Relaxed structures: C4H7BrINTe2

A uniaxial stress strained C4H7BrINTe2 along [001]. Positive strain is tensile. The atoms and the rest of the lattice relaxed, so that the only stress is the imposed one.

C4H7BrINTe2 (Cc), -1% uniaxial strain along [001], relaxed in HSE06:
{"group": "Cc", "cell": {"a": 18.551, "b": 6.516, "c": 13.206, "beta": 132.61}, "sites": [["Br", "4a", 0.0653, 0.014, 0.9022], ["C", "4a", 0.3234, 0.3883, 0.8647], ["C", "4a", 0.331, 0.1573, 0.7263], ["C", "4a", 0.4329, 0.1027, 0.9755], ["C", "4a", 0.4905, 0.2295, 0.1046], ["H", "4a", 0.0194, 0.3616, 0.6939], ["H", "4a", 0.0493, 0.1851, 0.6242], ["H", "4a", 0.2593, 0.2173, 0.6375], ["H", "4a", 0.3264, 0.0097, 0.2232], ["H", "4a", 0.3862, 0.2045, 0.7236], ["H", "4a", 0.3932, 0.0223, 0.4751], ["H", "4a", 0.4807, 0.036, 0.9635], ["I", "4a", 0.1614, 0.2165, 0.3142], ["N", "4a", 0.3596, 0.2293, 0.853], ["Te", "4a", 0.2194, 0.4212, 0.1971], ["Te", "4a", 0.3896, 0.4498, 0.0685]]}

C4H7BrINTe2 (Cc), -1% uniaxial strain along [001], relaxed in PBEsol:
{"group": "Cc", "cell": {"a": 17.26, "b": 6.247, "c": 12.487, "beta": 131.35}, "sites": [["Br", "4a", 0.0627, 0.0397, 0.9161], ["C", "4a", 0.3198, 0.3756, 0.8592], ["C", "4a", 0.3385, 0.1378, 0.722], ["C", "4a", 0.4305, 0.0692, 0.9763], ["C", "4a", 0.4878, 0.1991, 0.1107], ["H", "4a", 0.0135, 0.3965, 0.7028], ["H", "4a", 0.0534, 0.2125, 0.6364], ["H", "4a", 0.2642, 0.2045, 0.6267], ["H", "4a", 0.3327, 0.0383, 0.2145], ["H", "4a", 0.3832, 0.0588, 0.4702], ["H", "4a", 0.4017, 0.1906, 0.7264], ["H", "4a", 0.4843, 0.0078, 0.4685], ["I", "4a", 0.1568, 0.2015, 0.3139], ["N", "4a", 0.3601, 0.2061, 0.8499], ["Te", "4a", 0.2185, 0.4178, 0.1859], ["Te", "4a", 0.3798, 0.4366, 0.0674]]}

C4H7BrINTe2 (Cc), -1% uniaxial strain along [001], relaxed in r2SCAN:
{"group": "Cc", "cell": {"a": 17.631, "b": 6.283, "c": 12.691, "beta": 130.55}, "sites": [["Br", "4a", 0.0594, 0.0453, 0.9141], ["C", "4a", 0.3206, 0.3701, 0.8622], ["C", "4a", 0.3376, 0.1343, 0.7244], ["C", "4a", 0.4326, 0.0716, 0.9751], ["C", "4a", 0.4875, 0.2018, 0.1058], ["H", "4a", 0.0136, 0.3935, 0.6951], ["H", "4a", 0.0487, 0.2074, 0.6274], ["H", "4a", 0.2655, 0.196, 0.6341], ["H", "4a", 0.334, 0.039, 0.2204], ["H", "4a", 0.3901, 0.0586, 0.4725], ["H", "4a", 0.3967, 0.1874, 0.7246], ["H", "4a", 0.4839, 0.0032, 0.9637], ["I", "4a", 0.158, 0.205, 0.3165], ["N", "4a", 0.3605, 0.2053, 0.8514], ["Te", "4a", 0.2182, 0.4293, 0.1929], ["Te", "4a", 0.3806, 0.4299, 0.0668]]}

C4H7BrINTe2 (Cc), +1% uniaxial strain along [001], relaxed in HSE06:
{"group": "Cc", "cell": {"a": 18.693, "b": 6.521, "c": 13.474, "beta": 133.43}, "sites": [["Br", "4a", 0.0664, 0.0129, 0.899], ["C", "4a", 0.3234, 0.3923, 0.8647], ["C", "4a", 0.3318, 0.1656, 0.7284], ["C", "4a", 0.4321, 0.1047, 0.9745], ["C", "4a", 0.4898, 0.2284, 0.1038], ["H", "4a", 0.0175, 0.3649, 0.6907], ["H", "4a", 0.05, 0.1871, 0.627], ["H", "4a", 0.2593, 0.2248, 0.6395], ["H", "4a", 0.3279, 0.0013, 0.2243], ["H", "4a", 0.3872, 0.2164, 0.728], ["H", "4a", 0.3912, 0.02, 0.4709], ["H", "4a", 0.4806, 0.0382, 0.9647], ["I", "4a", 0.1619, 0.2126, 0.3134], ["N", "4a", 0.3597, 0.234, 0.8535], ["Te", "4a", 0.2202, 0.4142, 0.1989], ["Te", "4a", 0.3887, 0.4497, 0.0658]]}

C4H7BrINTe2 (Cc), +1% uniaxial strain along [001], relaxed in PBEsol:
{"group": "Cc", "cell": {"a": 17.386, "b": 6.249, "c": 12.74, "beta": 132.24}, "sites": [["Br", "4a", 0.064, 0.0398, 0.9131], ["C", "4a", 0.3198, 0.3795, 0.8594], ["C", "4a", 0.3392, 0.1468, 0.7243], ["C", "4a", 0.43, 0.0713, 0.9751], ["C", "4a", 0.4868, 0.1973, 0.1097], ["H", "4a", 0.0113, 0.4013, 0.6989], ["H", "4a", 0.0539, 0.2145, 0.6396], ["H", "4a", 0.2644, 0.2137, 0.629], ["H", "4a", 0.3337, 0.0292, 0.2155], ["H", "4a", 0.3815, 0.0573, 0.4653], ["H", "4a", 0.4031, 0.2021, 0.7316], ["H", "4a", 0.4848, 0.004, 0.4696], ["I", "4a", 0.1573, 0.1972, 0.3129], ["N", "4a", 0.3603, 0.2111, 0.8505], ["Te", "4a", 0.2192, 0.4111, 0.1879], ["Te", "4a", 0.3783, 0.4348, 0.0647]]}

C4H7BrINTe2 (Cc), +1% uniaxial strain along [001], relaxed in r2SCAN:
{"group": "Cc", "cell": {"a": 17.818, "b": 6.216, "c": 12.947, "beta": 131.24}, "sites": [["Br", "4a", 0.0595, 0.0472, 0.9114], ["C", "4a", 0.3201, 0.3704, 0.8624], ["C", "4a", 0.3384, 0.1387, 0.7268], ["C", "4a", 0.4325, 0.0693, 0.9741], ["C", "4a", 0.4869, 0.1994, 0.104], ["H", "4a", 0.0135, 0.3985, 0.6918], ["H", "4a", 0.0478, 0.2068, 0.6268], ["H", "4a", 0.265, 0.1962, 0.6368], ["H", "4a", 0.338, 0.0364, 0.2232], ["H", "4a", 0.39, 0.0634, 0.4699], ["H", "4a", 0.3962, 0.2009, 0.7278], ["H", "4a", 0.484, 0.002, 0.9641], ["I", "4a", 0.1584, 0.2012, 0.3166], ["N", "4a", 0.3604, 0.2057, 0.852], ["Te", "4a", 0.218, 0.4255, 0.1951], ["Te", "4a", 0.3791, 0.4261, 0.0642]]}

C4H7BrINTe2 (Cc), +2% uniaxial strain along [001], relaxed in HSE06:
{"group": "Cc", "cell": {"a": 18.816, "b": 6.528, "c": 13.566, "beta": 133.73}, "sites": [["Br", "4a", 0.4192, 0.2622, 0.6022], ["C", "4a", 0.1363, 0.0206, 0.8964], ["C", "4a", 0.208, 0.143, 0.0258], ["C", "4a", 0.2085, 0.1443, 0.6353], ["C", "4a", 0.3526, 0.0797, 0.271], ["H", "4a", 0.0778, 0.1148, 0.8103], ["H", "4a", 0.1716, 0.2682, 0.0305], ["H", "4a", 0.1722, 0.0642, 0.3719], ["H", "4a", 0.2657, 0.2084, 0.035], ["H", "4a", 0.3536, 0.2464, 0.2757], ["H", "4a", 0.369, 0.0205, 0.3599], ["H", "4a", 0.4074, 0.0277, 0.2703], ["I", "4a", 0.0989, 0.4618, 0.1868], ["N", "4a", 0.256, 0.013, 0.1464], ["Te", "4a", 0.0736, 0.1999, 0.4349], ["Te", "4a", 0.2703, 0.3383, 0.8005]]}

C4H7BrINTe2 (Cc), +2% uniaxial strain along [001], relaxed in PBEsol:
{"group": "Cc", "cell": {"a": 17.517, "b": 6.223, "c": 12.866, "beta": 132.66}, "sites": [["Br", "4a", 0.0647, 0.04, 0.9116], ["C", "4a", 0.3196, 0.3799, 0.8597], ["C", "4a", 0.3393, 0.1496, 0.7252], ["C", "4a", 0.4301, 0.0706, 0.9746], ["C", "4a", 0.4866, 0.1958, 0.1092], ["H", "4a", 0.0108, 0.4046, 0.6972], ["H", "4a", 0.0538, 0.2153, 0.6404], ["H", "4a", 0.2641, 0.2157, 0.6301], ["H", "4a", 0.3346, 0.0271, 0.2161], ["H", "4a", 0.3818, 0.0595, 0.4637], ["H", "4a", 0.4027, 0.2079, 0.7332], ["H", "4a", 0.4849, 0.0034, 0.4697], ["I", "4a", 0.1578, 0.1952, 0.3129], ["N", "4a", 0.3602, 0.2118, 0.8508], ["Te", "4a", 0.2188, 0.4095, 0.1889], ["Te", "4a", 0.378, 0.4333, 0.0638]]}

C4H7BrINTe2 (Cc), +2% uniaxial strain along [001], relaxed in r2SCAN:
{"group": "Cc", "cell": {"a": 17.899, "b": 6.205, "c": 13.075, "beta": 131.68}, "sites": [["Br", "4a", 0.0602, 0.0477, 0.9106], ["C", "4a", 0.3199, 0.3722, 0.8624], ["C", "4a", 0.3389, 0.1436, 0.7278], ["C", "4a", 0.4322, 0.0698, 0.9734], ["C", "4a", 0.4863, 0.1977, 0.1036], ["H", "4a", 0.0123, 0.4022, 0.6899], ["H", "4a", 0.0479, 0.2084, 0.6286], ["H", "4a", 0.2655, 0.2024, 0.6377], ["H", "4a", 0.3382, 0.0317, 0.223], ["H", "4a", 0.3894, 0.0639, 0.4672], ["H", "4a", 0.3973, 0.2067, 0.7308], ["H", "4a", 0.4842, 0.0038, 0.9644], ["I", "4a", 0.1586, 0.1989, 0.3166], ["N", "4a", 0.3604, 0.208, 0.8521], ["Te", "4a", 0.218, 0.4218, 0.1961], ["Te", "4a", 0.3783, 0.4248, 0.0629]]}

C4H7BrINTe2 (Cc), +2% uniaxial strain along [001], other dimensions held, relaxed in HSE06 (doubtful: a control may not isolate what it is meant to, or may not be quite as described):
{"group": "Cc", "cell": {"a": 18.858, "b": 6.494, "c": 13.608, "beta": 133.65}, "sites": [["Br", "4a", 0.0662, 0.0114, 0.8971], ["C", "4a", 0.3233, 0.3931, 0.8651], ["C", "4a", 0.3317, 0.1679, 0.7295], ["C", "4a", 0.4325, 0.1059, 0.9742], ["C", "4a", 0.4898, 0.2298, 0.1027], ["H", "4a", 0.0178, 0.3644, 0.689], ["H", "4a", 0.0493, 0.184, 0.6259], ["H", "4a", 0.2594, 0.2268, 0.6412], ["H", "4a", 0.3283, 0.0002, 0.7252], ["H", "4a", 0.3866, 0.2203, 0.7291], ["H", "4a", 0.3924, 0.0206, 0.4706], ["H", "4a", 0.4808, 0.041, 0.9644], ["I", "4a", 0.1616, 0.2128, 0.3139], ["N", "4a", 0.3598, 0.2354, 0.8539], ["Te", "4a", 0.2195, 0.4138, 0.2003], ["Te", "4a", 0.3887, 0.4499, 0.065]]}

C4H7BrINTe2 (Cc), +2% uniaxial strain along [001], other dimensions held, relaxed in PBEsol:
{"group": "Cc", "cell": {"a": 17.466, "b": 6.233, "c": 12.866, "beta": 132.23}, "sites": [["Br", "4a", 0.0636, 0.0407, 0.9101], ["C", "4a", 0.32, 0.3801, 0.8601], ["C", "4a", 0.3396, 0.1478, 0.7262], ["C", "4a", 0.43, 0.0714, 0.9746], ["C", "4a", 0.4863, 0.1979, 0.1079], ["H", "4a", 0.011, 0.4011, 0.6963], ["H", "4a", 0.0529, 0.2129, 0.6372], ["H", "4a", 0.2642, 0.2117, 0.6318], ["H", "4a", 0.3361, 0.0287, 0.2187], ["H", "4a", 0.3818, 0.0576, 0.4649], ["H", "4a", 0.4022, 0.2072, 0.7323], ["H", "4a", 0.4845, 0.0039, 0.4692], ["I", "4a", 0.1575, 0.1958, 0.313], ["N", "4a", 0.3605, 0.2116, 0.8513], ["Te", "4a", 0.2198, 0.4108, 0.1901], ["Te", "4a", 0.3778, 0.4347, 0.0633]]}

C4H7BrINTe2 (Cc), +2% uniaxial strain along [001], other dimensions held, relaxed in r2SCAN (doubtful: a control may not isolate what it is meant to, or may not be quite as described):
{"group": "Cc", "cell": {"a": 17.882, "b": 6.231, "c": 13.076, "beta": 131.37}, "sites": [["Br", "4a", 0.0597, 0.0477, 0.9094], ["C", "4a", 0.3203, 0.3721, 0.8631], ["C", "4a", 0.3385, 0.1425, 0.7282], ["C", "4a", 0.4323, 0.0714, 0.9734], ["C", "4a", 0.4866, 0.2001, 0.1026], ["H", "4a", 0.0131, 0.3984, 0.6893], ["H", "4a", 0.0475, 0.2061, 0.6259], ["H", "4a", 0.265, 0.1992, 0.6389], ["H", "4a", 0.3388, 0.0321, 0.2246], ["H", "4a", 0.3899, 0.0612, 0.4685], ["H", "4a", 0.396, 0.2062, 0.7293], ["H", "4a", 0.4838, 0.0047, 0.9637], ["I", "4a", 0.1584, 0.2001, 0.317], ["N", "4a", 0.3605, 0.2082, 0.8525], ["Te", "4a", 0.2184, 0.4238, 0.1974], ["Te", "4a", 0.3789, 0.4258, 0.0632]]}
